Relaxed structures: Mn2Cr3GaS8

In Mn2Cr3GaS8, one Mn atom in 4 was replaced by Fe or Cu. All runs used one cell of 28 atoms, in which the atoms and the lattice relaxed.

Mn2Cr3GaS8 (R-3m), spin-polarized, relaxed in r2SCAN:
{"group": "R-3m", "cell": {"a": 7.152, "c": 17.591}, "sites": [["Cr", "9d", 0, 0.5, 0.5], ["Ga", "3a", 0, 0, 0], ["Mn", "6c", 0, 0, 0.3751], ["S", "6c", 0, 0, 0.2388], ["S", "18h", 0.0279, 0.514, 0.7553]]}

Mn2Cr3GaS8 (R-3m), spin-polarized, relaxed in r2SCAN+rVV10:
{"group": "R-3m", "cell": {"a": 7.123, "c": 17.53}, "sites": [["Cr", "9d", 0, 0.5, 0.5], ["Ga", "3a", 0, 0, 0], ["Mn", "6c", 0, 0, 0.375], ["S", "6c", 0, 0, 0.239], ["S", "18h", 0.0273, 0.5137, 0.7553]]}

Fe substituting for Mn in Mn2Cr3GaS8 (R-3m), 1 in 4, spin-polarized, relaxed in r2SCAN:
28
Lattice="-7.1274 0 0 3.5637 6.1725 0 3.5637 2.0575 -11.6905" pbc="T T T"
Ga -3.564 2.058 -11.686
Mn 3.564 6.173 -10.964
S 3.564 3.944 -10.128
S 1.634 7.287 -10.128
S 5.494 7.287 -10.128
S 0 4.115 -10.028
Cr -1.787 3.083 -8.752
Cr 1.787 3.083 -8.752
Cr 0 6.179 -8.752
S -3.564 2.057 -7.441
S 0 2.225 -7.395
S -1.637 5.06 -7.395
S 1.637 5.06 -7.395
Mn 3.564 6.173 -6.584
Ga 0 4.115 -5.854
Fe -3.564 2.057 -5.099
S -1.671 3.15 -4.31
S 1.671 3.15 -4.31
S 0 6.044 -4.31
S 3.564 6.173 -4.2
Cr 0 2.053 -2.937
Cr -1.786 5.146 -2.937
Cr 1.786 5.146 -2.937
S 0 4.115 -1.674
S -5.495 0.943 -1.559
S -1.633 0.943 -1.559
S -3.564 4.287 -1.559
Mn -3.564 2.058 -0.734

Fe substituting for Mn in Mn2Cr3GaS8 (R-3m), 1 in 4, spin-polarized, relaxed in PBEsol:
28
Lattice="-6.9567 0 0 3.4783 6.0246 0 3.4783 2.0082 -11.5261" pbc="T T T"
Ga 3.478 2.008 -11.524
Mn 3.478 6.025 -10.831
S 3.478 3.878 -9.963
S 1.62 7.098 -9.963
S 5.337 7.098 -9.963
S 0 4.016 -9.902
Cr -1.746 3.008 -8.625
Cr 1.746 3.008 -8.625
Cr 0 6.032 -8.625
S -3.478 2.008 -7.325
S 0 2.145 -7.307
S -1.621 4.952 -7.307
S 1.621 4.952 -7.307
Mn 3.478 6.025 -6.484
Ga 0 4.016 -5.752
Fe -3.478 2.008 -5.04
S -1.662 3.057 -4.225
S 1.662 3.057 -4.225
S 0 5.935 -4.225
S 3.478 6.025 -4.167
Cr 0 2.004 -2.903
Cr -1.742 5.022 -2.903
Cr 1.742 5.022 -2.903
S -5.34 0.933 -1.561
S -1.617 0.933 -1.561
S 0 4.016 -1.642
S -3.478 4.158 -1.561
Mn -3.478 2.008 -0.71

Fe substituting for Mn in Mn2Cr3GaS8 (R-3m), 1 in 4, spin-polarized, relaxed in r2SCAN+rVV10:
28
Lattice="-7.098 0 0 3.549 6.1471 0 3.549 2.049 -11.6594" pbc="T T T"
Ga 3.549 2.049 -11.656
Mn 3.549 6.147 -10.941
S 3.549 3.931 -10.103
S 1.63 7.255 -10.103
S 5.468 7.255 -10.103
S 0 4.098 -10.001
Cr -1.78 3.07 -8.729
Cr 1.78 3.07 -8.729
Cr 0 6.153 -8.729
S -3.549 2.049 -7.421
S 0 2.212 -7.374
S -1.633 5.041 -7.374
S 1.633 5.041 -7.374
Mn 3.549 6.147 -6.56
Ga 0 4.098 -5.837
Fe -3.549 2.049 -5.094
S -1.667 3.135 -4.301
S 1.667 3.135 -4.301
S 0 6.023 -4.301
S 3.549 6.147 -4.189
Cr 0 2.045 -2.929
Cr -1.778 5.124 -2.929
Cr 1.778 5.124 -2.929
S 0 4.098 -1.668
S -5.468 0.941 -1.555
S -1.63 0.941 -1.555
S -3.549 4.265 -1.555
Mn -3.549 2.049 -0.722

Cu substituting for Mn in Mn2Cr3GaS8 (R-3m), 1 in 4, spin-polarized, relaxed in r2SCAN:
28
Lattice="-7.0953 0 0 3.5477 6.1447 0 3.5477 2.0482 -11.6825" pbc="T T T"
Mn 3.548 6.145 -10.962
S 3.548 3.93 -10.123
S 1.63 7.252 -10.123
S 5.466 7.252 -10.123
S 0 4.096 -10.026
Cr -1.785 3.066 -8.738
Cr 1.785 3.066 -8.738
Cr 0 6.157 -8.738
S -3.548 2.048 -7.43
S 0 2.213 -7.384
S -1.631 5.038 -7.384
S 1.631 5.038 -7.384
Mn 3.548 6.145 -6.572
Ga 0 4.096 -5.8
Cu -3.548 2.048 -5.106
S -1.675 3.13 -4.312
S 1.675 3.13 -4.312
S 0 6.03 -4.312
S 3.548 6.145 -4.203
Cr 0 2.057 -2.953
Cr -1.767 5.116 -2.953
Cr 1.767 5.116 -2.953
S 0 4.096 -1.672
S -5.462 0.943 -1.561
S -1.633 0.943 -1.561
S -3.548 4.259 -1.561
Mn -3.548 2.048 -0.721
Ga 3.548 6.145 -0.011

Cu substituting for Mn in Mn2Cr3GaS8 (R-3m), 1 in 4, spin-polarized, relaxed in PBEsol:
28
Lattice="-6.9406 0 0 3.4703 6.0108 0 3.4703 2.0036 -11.5031" pbc="T T T"
Mn 3.47 6.011 -10.808
S 3.47 3.875 -9.947
S 0 4.007 -9.903
S 1.62 7.079 -9.947
S 5.32 7.079 -9.947
Cr -1.743 3.001 -8.604
Cr 1.743 3.001 -8.604
Cr 0 6.02 -8.604
S -3.47 2.004 -7.326
S 0 2.138 -7.286
S -1.619 4.942 -7.286
S 1.619 4.942 -7.286
Mn 3.47 6.011 -6.471
Ga 0 4.007 -5.665
Cu -3.47 2.004 -5.057
S -1.656 3.051 -4.221
S 1.656 3.051 -4.221
S 0 5.919 -4.221
S 3.47 6.011 -4.159
Cr 0 2.012 -2.913
Cr -1.728 5.005 -2.913
Cr 1.728 5.005 -2.913
S 0 4.007 -1.628
S -5.312 0.94 -1.549
S -1.629 0.94 -1.549
S -3.47 4.13 -1.549
Mn -3.47 2.004 -0.702
Ga 3.47 6.011 -0.013

Cu substituting for Mn in Mn2Cr3GaS8 (R-3m), 1 in 4, spin-polarized, relaxed in r2SCAN+rVV10:
28
Lattice="-7.0656 0 0 3.5328 6.119 0 3.5328 2.0397 -11.6448" pbc="T T T"
Mn 3.533 6.119 -10.933
S 3.533 3.918 -10.091
S 1.627 7.219 -10.091
S 5.439 7.219 -10.091
S 0 4.079 -9.996
Cr -1.777 3.053 -8.709
Cr 1.777 3.053 -8.709
Cr 0 6.132 -8.709
S -3.533 2.04 -7.402
S 0 2.2 -7.358
S -1.628 5.019 -7.358
S 1.628 5.019 -7.358
Mn 3.533 6.119 -6.547
Ga 0 4.079 -5.778
Cu -3.533 2.04 -5.093
S -1.672 3.114 -4.3
S 1.672 3.114 -4.3
S 0 6.01 -4.3
S 3.533 6.119 -4.192
Cr 0 2.048 -2.945
Cr -1.759 5.095 -2.945
Cr 1.759 5.095 -2.945
S 0 4.079 -1.665
S -5.436 0.941 -1.555
S -1.63 0.941 -1.555
S -3.533 4.237 -1.555
Mn -3.533 2.04 -0.715
Ga 3.533 6.119 -0.011
